Relaxed structures: KLaSiSe4

One point defect at a time was put into KLaSiSe4: K vacancy; La vacancy. The perfect cell has 28 atoms. Its lattice was held, and the atoms relaxed.

KLaSiSe4 (P21), relaxed in r2SCAN+D4:
{"group": "P2_1", "cell": {"a": 6.834, "b": 6.998, "c": 8.952, "beta": 107.82}, "sites": [["K", "2a", 0.233, 0.5005, 0.4345], ["La", "2a", 0.269, 0.5112, 0.9471], ["Se", "2a", 0.0911, 0.9803, 0.3483], ["Se", "2a", 0.0977, 0.9457, 0.9309], ["Se", "2a", 0.478, 0.2423, 0.7623], ["Se", "2a", 0.4851, 0.2489, 0.2244], ["Si", "2a", 0.2864, 0.9821, 0.1875]]}

A neutral K vacancy in KLaSiSe4 (P21), 28-atom cell, relaxed in r2SCAN:
27
Lattice="4.0949 0 8.6332 -6.8752 7.0451 -0.0306 -6.8752 -7.0451 -0.0306" pbc="T T T"
La -8.877 -3.428 0.409
La -8.884 3.643 0.38
Se -7.713 -0.399 0.547
Se -0.863 -0.393 0.605
Si -5.452 -3.637 1.583
Si -5.455 3.367 1.563
Se -4.173 -1.761 1.865
Se -4.194 5.229 1.938
Se -3.95 1.703 1.99
Se -10.821 1.761 2.012
Se -7.232 -3.549 2.931
Se -7.25 3.262 2.891
K -6.488 -0.033 3.722
K -3.161 -3.498 4.845
K -3.186 3.517 4.833
Se -2.456 -0.128 5.615
Se -9.259 -0.144 5.655
Se -5.724 -1.796 6.583
Se 1.184 -1.796 6.562
Se -5.51 1.728 6.692
Se 1.43 1.747 6.717
Si -4.21 -0.131 6.996
Si 2.677 -0.139 7.04
Se -1.929 -3.93 8.029
Se -1.921 3.138 7.996
La -0.766 0.105 8.095
La -7.674 0.091 8.225

A neutral K vacancy in KLaSiSe4 (P21), 28-atom cell, relaxed in PBEsol:
27
Lattice="3.9608 0 8.5668 -6.7396 6.9242 0.0121 -6.7396 -6.9242 0.0121" pbc="T T T"
La -8.716 3.563 0.422
La -8.709 -3.375 0.453
Se -7.584 -0.388 0.609
Se -0.859 -0.384 0.624
Si -5.339 -3.575 1.618
Si -5.343 3.314 1.598
Se -4.043 -1.706 1.91
Se -10.812 -1.748 1.984
Se -3.825 1.65 2.018
Se -10.564 1.695 2.072
Se -7.132 3.199 2.93
Se -7.112 -3.478 2.97
K -6.371 -0.036 3.737
K -3.142 -3.444 4.846
K -3.167 3.47 4.834
Se -2.427 -0.123 5.6
Se -9.111 -0.135 5.676
Se 1.058 -1.794 6.515
Se -5.704 -1.795 6.575
Se -5.494 1.73 6.663
Se 1.301 1.746 6.654
Si -4.181 -0.126 6.979
Si 2.562 -0.136 6.986
Se -1.924 -3.857 7.985
Se -1.919 3.084 7.955
La -0.795 0.092 8.091
La -7.562 0.08 8.231

A neutral K vacancy in KLaSiSe4 (P21), 28-atom cell, relaxed in r2SCAN+D4:
27
Lattice="4.0633 0 8.5371 -6.8335 6.9978 -0.0248 -6.8335 -6.9978 -0.0248" pbc="T T T"
La -8.827 -3.42 0.415
La -8.835 3.606 0.386
Se -7.678 -0.375 0.551
Se -0.877 -0.365 0.603
Si -5.418 -3.619 1.596
Si -5.422 3.353 1.578
Se -4.137 -1.749 1.884
Se -10.753 1.727 2.023
Se -3.927 1.68 1.996
Se -4.154 5.205 1.959
Se -7.197 -3.54 2.94
Se -7.215 3.249 2.902
K -6.463 -0.034 3.679
K -3.131 -3.473 4.804
K -3.153 3.484 4.796
Se -2.433 -0.121 5.521
Se -9.205 -0.142 5.566
Se -5.694 -1.799 6.492
Se 1.164 -1.797 6.46
Se -5.498 1.721 6.589
Se 1.395 1.742 6.599
Si -4.188 -0.127 6.897
Si 2.649 -0.135 6.935
Se -1.911 -3.886 7.938
Se -1.903 3.145 7.91
La -0.764 0.092 8.007
La -7.634 0.074 8.138

A neutral La vacancy in KLaSiSe4 (P21), 28-atom cell, spin-polarized, relaxed in r2SCAN:
27
Lattice="4.0949 0 8.6332 -6.8752 7.0451 -0.0306 -6.8752 -7.0451 -0.0306" pbc="T T T"
La -8.604 3.821 0.347
La -9.114 -3.813 0.397
Se -7.466 -0.775 0.596
Se -1.059 -0.235 0.62
Se -5.186 -1.322 0.959
Si -5.673 -3.589 1.293
Si -5.338 3.611 1.828
Se -3.867 -4.789 1.926
Se -10.843 -1.626 2.106
Se -4.091 1.801 2.286
Se -7.286 -3.801 2.817
Se -7.248 3.625 3.016
K 0.4 -0.04 3.804
K -6.406 0.166 3.899
K -3.188 -3.546 4.906
K -2.897 3.292 5.01
Se -2.415 -0.325 5.437
Se -9.244 -0.261 5.695
Se 1.337 1.614 6.516
Se -5.55 5.081 6.451
Se -5.638 -1.864 6.686
Si -3.972 -0.319 6.944
Si 2.609 -0.173 6.986
Se -5.253 1.572 7.008
Se -2.188 -4.306 7.88
Se -1.651 3.69 8.198
La -7.692 -0.08 8.26

A neutral La vacancy in KLaSiSe4 (P21), 28-atom cell, spin-polarized, relaxed in PBEsol (doubtful):
27
Lattice="3.9608 0 8.5668 -6.7396 6.9242 0.0121 -6.7396 -6.9242 0.0121" pbc="T T T"
La -8.927 -3.793 0.449
La -8.488 3.804 0.395
Se -7.322 -0.848 0.631
Se -1.07 -0.157 0.643
Se -5.011 -1.279 1.013
Si -5.531 -3.549 1.34
Si -5.237 3.557 1.853
Se -10.484 2.112 1.952
Se -10.539 -1.606 2.177
Se -4.021 1.711 2.296
Se -7.137 -3.75 2.875
Se -7.138 3.611 3.051
K 0.423 -0.047 3.779
K -6.312 0.152 3.938
K -3.205 -3.542 4.899
K -2.891 3.278 5.003
Se -2.419 -0.344 5.365
Se -9.077 -0.188 5.735
Se -5.499 4.962 6.438
Se 1.179 1.639 6.467
Se -5.622 -1.855 6.713
Si -3.93 -0.324 6.925
Si 2.49 -0.135 6.928
Se -5.221 1.572 6.976
Se -2.175 -4.232 7.841
Se -1.693 3.692 8.161
La -7.582 -0.062 8.302
